InAlTe2 (Pnma)

This crystal was derived from InAlSe2 (C2/c) by replacing Se by Te, then relaxing it anew from a structure of space group Pnma.

We optimised the atoms and lattice with plane-wave PBEsol in VASP, keeping the symmetry. We then ran the hybrid HSE06 (VASP) and the hybrid HSEsol (VASP) on the result.

Computing times, on virtual CPUs of a shared Intel Xeon server
Method | k-points | One run
PBEsol (VASP) | 3×6×2 | 3.6 min on 2 CPUs
TM (VASP) | 3×6×2 | 43 min on 2 CPUs
HSE06 (VASP) | 2×3×1 | 3.5 min on 6 CPUs
HSEsol (VASP) | 2×3×1 | 2.8 min on 6 CPUs
One run is the wall time to compute the 16-atom cell from scratch, at fixed geometry with those k-points, plus any analysis of its bands, orbitals and charges, which differs between methods.

An atom moved by 1.2 Å as the cell relaxed, so its bonds may not be those that it was built with. Spin-orbit coupling is left out of the properties listed below, though the crystal holds Te. Optical values are for the mean permittivity over polarisations, from direct transitions, broadened by 0.1 eV or more, and lack excitons, local fields and phonons. They have a k-mesh of their own (4×8×4), which can leave them a few per cent off. In tests on known crystals, the index and extinction at 193 nm were typically 0.1 off, and at times 0.6. HSEsol is HSE06's screened hybrid on PBEsol in place of PBE.

{"space_group": "Pnma (No. 62)", "abc_angstrom": [8.22, 4.372, 13.512], "angles": [90, 90, 90], "sites": [["Al", "4c", 0.4565, 0.25, 0.0986], ["Te", "4c", 0.0305, 0.25, 0.2159], ["Te", "4c", 0.2062, 0.25, 0.5322], ["In", "4c", 0.2349, 0.25, 0.8304]]}

Al has 4 Te at 2.58 to 2.71 Å; In has 6 Te at 3.15 to 3.53 Å.

Band gap (eV): PBEsol gives 0.00, HSE06 gives 0.16, HSEsol gives 0.16
Formation energy (eV/atom): PBEsol gives −0.269
Volume per atom (Å³): PBEsol gives 30.35
Reflectance at 589 nm (%): PBEsol gives 50.3
Refractive index at 589 nm: PBEsol gives 3.45
Extinction coefficient at 193 nm: PBEsol gives 2.35

It has no band gap in PBEsol. r2SCAN in the program VASP has no result, as it relaxes the crystal to another structure. The machine-learned potential PET-MAD-S 1.6 has no result, as it relaxes the crystal to another structure.

At 0 K, PBEsol finds no imaginary vibration at the zone centre. In PBEsol another structure, of space group I4/mcm, lies 74 meV/atom lower.